Relaxed structures: K2PdC2

A uniaxial stress strained K2PdC2 along [0001]. Positive strain is tensile. Indices refer to the conventional cell of the ordered crystal (P-3m1). The atoms and the rest of the lattice relaxed, so that the only stress is the imposed one.

K2PdC2 (P-3m1), +0.5% uniaxial strain along [0001], relaxed in PBEsol (VASP):
{"group": "P-3m1", "cell": {"a": 5.087, "c": 5.251}, "sites": [["C", "2c", 0, 0, 0.3787], ["K", "2d", "1/3", "2/3", 0.2794], ["Pd", "1a", 0, 0, 0]]}

K2PdC2 (P-3m1), +1% uniaxial strain along [0001], relaxed in PBEsol (VASP):
{"group": "P-3m1", "cell": {"a": 5.082, "c": 5.277}, "sites": [["C", "2c", 0, 0, 0.3792], ["K", "2d", "1/3", "2/3", 0.2788], ["Pd", "1a", 0, 0, 0]]}

K2PdC2 (P-3m1), +1.5% uniaxial strain along [0001], relaxed in PBEsol (VASP):
{"group": "P-3m1", "cell": {"a": 5.077, "c": 5.303}, "sites": [["C", "2c", 0, 0, 0.3796], ["K", "2d", "1/3", "2/3", 0.2782], ["Pd", "1a", 0, 0, 0]]}

K2PdC2 (P-3m1), +1.5% uniaxial strain along [0001], other dimensions held, relaxed in PBEsol (VASP):
{"group": "P-3m1", "cell": {"a": 5.092, "c": 5.303}, "sites": [["C", "2c", 0, 0, 0.3796], ["K", "2d", "1/3", "2/3", 0.2779], ["Pd", "1a", 0, 0, 0]]}
